Relaxed structures: YbCo2

Biaxial strain was applied to YbCo2 in the (001) plane. Positive strain is tensile. The atoms and the rest of the lattice relaxed, so that the only stress is the imposed one.

YbCo2 (Fd-3m), spin-polarized, relaxed in LDA (VASP) (doubtful):
{"group": "Fd-3m", "origin": 2, "cell": {"a": 6.765}, "sites": [["Co", "16d", 0, 0, 0.5], ["Yb", "8a", 0.125, 0.125, 0.125]]}

YbCo2 (Fd-3m), spin-polarized, relaxed in SOGGA (VASP) (doubtful):
{"group": "Fd-3m", "origin": 2, "cell": {"a": 6.86}, "sites": [["Co", "16d", 0, 0, 0.5], ["Yb", "8a", 0.125, 0.125, 0.125]]}

YbCo2 (Fd-3m), spin-polarized, relaxed in r2SCAN (our DFT code):
{"group": "Fd-3m", "origin": 2, "cell": {"a": 7.109}, "sites": [["Co", "16c", 0, 0, 0], ["Yb", "8b", 0.125, 0.125, 0.625]]}

YbCo2 (Fd-3m), spin-polarized, relaxed in HSE06 (our DFT code):
{"group": "Fd-3m", "origin": 2, "cell": {"a": 7.381}, "sites": [["Co", "16c", 0, 0, 0], ["Yb", "8b", 0.125, 0.125, 0.625]]}

YbCo2 (Fd-3m), +1% biaxial strain in the (001) plane, spin-polarized, relaxed in PBEsol (our DFT code):
{"group": "I4_1/amd", "origin": 2, "cell": {"a": 5.002, "c": 6.916}, "sites": [["Co", "8d", 0, 0, 0.5], ["Yb", "4a", 0, 0.25, 0.875]]}

YbCo2 (Fd-3m), +1% biaxial strain in the (001) plane, spin-polarized, relaxed in LDA (VASP) (doubtful):
{"group": "I4_1/amd", "origin": 2, "cell": {"a": 4.831, "c": 6.671}, "sites": [["Co", "8d", 0, 0, 0.5], ["Yb", "4a", 0, 0.25, 0.875]]}

YbCo2 (Fd-3m), +1% biaxial strain in the (001) plane, spin-polarized, relaxed in r2SCAN (our DFT code):
{"group": "I4_1/amd", "origin": 2, "cell": {"a": 5.077, "c": 6.937}, "sites": [["Co", "8d", 0, 0, 0.5], ["Yb", "4a", 0, 0.25, 0.875]]}

YbCo2 (Fd-3m), +2% biaxial strain in the (001) plane, spin-polarized, relaxed in PBEsol (our DFT code):
{"group": "I4_1/amd", "origin": 2, "cell": {"a": 5.052, "c": 6.833}, "sites": [["Co", "8d", 0, 0, 0.5], ["Yb", "4a", 0, 0.25, 0.875]]}

YbCo2 (Fd-3m), +2% biaxial strain in the (001) plane, spin-polarized, relaxed in LDA (VASP) (doubtful):
{"group": "I4_1/amd", "origin": 2, "cell": {"a": 4.879, "c": 6.582}, "sites": [["Co", "8d", 0, 0, 0.5], ["Yb", "4a", 0, 0.25, 0.875]]}

YbCo2 (Fd-3m), +2% biaxial strain in the (001) plane, spin-polarized, relaxed in r2SCAN (our DFT code):
{"group": "I4_1/amd", "origin": 2, "cell": {"a": 5.127, "c": 6.845}, "sites": [["Co", "8d", 0, 0, 0.5], ["Yb", "4a", 0, 0.25, 0.875]]}

YbCo2 (Fd-3m), +3% biaxial strain in the (001) plane, spin-polarized, relaxed in PBEsol (our DFT code) (doubtful):
{"group": "I4_1/amd", "origin": 2, "cell": {"a": 5.101, "c": 6.754}, "sites": [["Co", "8d", 0, 0, 0.5], ["Yb", "4a", 0, 0.25, 0.875]]}

YbCo2 (Fd-3m), +3% biaxial strain in the (001) plane, spin-polarized, relaxed in LDA (VASP) (doubtful):
{"group": "I4_1/amd", "origin": 2, "cell": {"a": 4.927, "c": 6.498}, "sites": [["Co", "8d", 0, 0, 0.5], ["Yb", "4a", 0, 0.25, 0.875]]}

YbCo2 (Fd-3m), +3% biaxial strain in the (001) plane, spin-polarized, relaxed in SOGGA (VASP):
{"group": "I4_1/amd", "origin": 2, "cell": {"a": 4.997, "c": 6.637}, "sites": [["Co", "8d", 0, 0, 0.5], ["Yb", "4a", 0, 0.25, 0.875]]}

YbCo2 (Fd-3m), +3% biaxial strain in the (001) plane, spin-polarized, relaxed in r2SCAN (our DFT code):
{"group": "I4_1/amd", "origin": 2, "cell": {"a": 5.177, "c": 6.771}, "sites": [["Co", "8d", 0, 0, 0.5], ["Yb", "4a", 0, 0.25, 0.875]]}

YbCo2 (Fd-3m), +3% biaxial strain in the (001) plane, spin-polarized, relaxed in HSE06 (our DFT code) (doubtful):
{"group": "I4_1/amd", "origin": 2, "cell": {"a": 5.376, "c": 7.46}, "sites": [["Co", "8d", 0, 0, 0.5], ["Yb", "4a", 0, 0.25, 0.875]]}

YbCo2 (Fd-3m), +3% biaxial strain in the (001) plane, other dimensions held, spin-polarized, relaxed in PBEsol (our DFT code):
{"group": "I4_1/amd", "origin": 2, "cell": {"a": 5.101, "c": 7.004}, "sites": [["Co", "8d", 0, 0, 0.5], ["Yb", "4a", 0, 0.25, 0.875]]}

YbCo2 (Fd-3m), +3% biaxial strain in the (001) plane, other dimensions held, spin-polarized, relaxed in LDA (VASP) (doubtful):
{"group": "I4_1/amd", "origin": 2, "cell": {"a": 4.927, "c": 6.765}, "sites": [["Co", "8d", 0, 0, 0.5], ["Yb", "4a", 0, 0.25, 0.875]]}

YbCo2 (Fd-3m), +3% biaxial strain in the (001) plane, other dimensions held, spin-polarized, relaxed in r2SCAN (our DFT code):
{"group": "I4_1/amd", "origin": 2, "cell": {"a": 5.177, "c": 7.108}, "sites": [["Co", "8d", 0, 0, 0.5], ["Yb", "4a", 0, 0.25, 0.875]]}
